Relaxed structures: Pb2SSe

Biaxial strain was applied to a sheet of Pb2SSe in its plane. Positive strain is tensile. Only the atoms relaxed in the strained cells.

A sheet of Pb2SSe, +0.5% biaxial strain in its plane, relaxed in PBEsol (GPAW):
4
Lattice="4.2703 0 0 0 4.2771 0 0 0 15.9573" pbc="T T F"
Pb 0 0.821 6.587
Se 2.135 2.997 6.576
S 0 0.878 9.25
Pb 2.135 2.864 9.345

A sheet of Pb2SSe, +1% biaxial strain in its plane, relaxed in PBEsol (GPAW):
4
Lattice="4.2916 0 0 0 4.2983 0 0 0 15.9573" pbc="T T F"
Pb 0 0.821 6.59
Se 2.146 3.021 6.576
S 0 0.897 9.25
Pb 2.146 2.858 9.342

A sheet of Pb2SSe, +2% biaxial strain in its plane, relaxed in PBEsol (GPAW):
4
Lattice="4.3341 0 0 0 4.3409 0 0 0 15.9573" pbc="T T F"
Pb 0 0.817 6.596
Se 2.167 3.071 6.577
S 0 0.937 9.249
Pb 2.167 2.847 9.336
